Computed properties of Mn2Ni9Sb (P4/mmm)

The starting structure is a calculated one from the Alexandria database (agm005865134).

We optimised the atoms and lattice with plane-wave PBEsol in Quantum ESPRESSO, keeping the symmetry. We then ran r2SCAN (VASP) on the result. For comparison we relaxed it with the machine-learned potential SevenNet-0.

Computing times, on virtual CPUs of a shared Intel Xeon server
Method | k-points | One run
PBEsol (Quantum ESPRESSO) | 9×9×3 | 3.4 min on 16 CPUs
r2SCAN (VASP) | 9×9×3 | not given
SevenNet-0 | n/a | under 1 s on 1 CPU
PBEsol+DMFT (w2dynamics) | 10×10×4 | not given
One run is the wall time to compute the 12-atom cell from scratch, at fixed geometry with those k-points, plus any analysis of its bands, orbitals and charges, which differs between methods. DMFT's k-points and times are for primitive cells, which can have fewer atoms, and one run covers its bands and all the iterations of its loop.

The formation energy's elemental references include antiferromagnetic fcc Mn. The density of states is a broadened average over interpolated bands, and can be 20% or more from the value at the Fermi level itself. Bulk Mn2Ni9Sb was computed with parallel spins. At its relaxed geometry under PBEsol, one antiparallel start ends about 30 meV per magnetic atom higher, and no other order was tried.

The crystal is tetragonal (P4/mmm). Its primitive cell in extended XYZ format, in Å:
12
Lattice="3.5843 0 0 0 3.5843 0 0 0 10.6054" pbc="T T T"
Mn 0 0 3.607
Mn 0 0 6.998
Ni 1.792 1.792 0
Ni 0 1.792 5.303
Ni 1.792 0 5.303
Ni 1.792 1.792 3.58
Ni 1.792 1.792 7.025
Ni 0 1.792 1.886
Ni 0 1.792 8.72
Ni 1.792 0 1.886
Ni 1.792 0 8.72
Sb 0 0 0

At 0 K, SevenNet-0 finds no imaginary vibration in a supercell of 48 atoms.

Formation energy (eV/atom): PBEsol gives −0.104, SevenNet-0 gives −0.096
Spin moment per atom (μB): PBEsol gives 0.82, r2SCAN gives 0.97
Volume per atom (Å³): PBEsol gives 11.35, SevenNet-0 gives 11.82
Bulk modulus (GPa): SevenNet-0 gives 169
Density of states within 0.4 eV of E_F (states/eV per atom): PBEsol gives 0.97, r2SCAN gives 0.59

It has no band gap in PBEsol, and the states at the Fermi level are mainly Ni d. Dynamical mean-field theory (PBEsol+DMFT in w2dynamics; U = 6 eV and J = 0.76 eV on Mn d; U = 8.5 eV and J = 0.93 eV on Ni d; a static U of 2 eV on Sb p) describes the paramagnet at 600 K. Such results depend on U and J, and some true Mott insulators stay metals. The paramagnet is a metal whose carriers scatter off the localised d electrons of Mn, so no mass enhancement is given. It has unscreened d moments of up to 3.4 μB.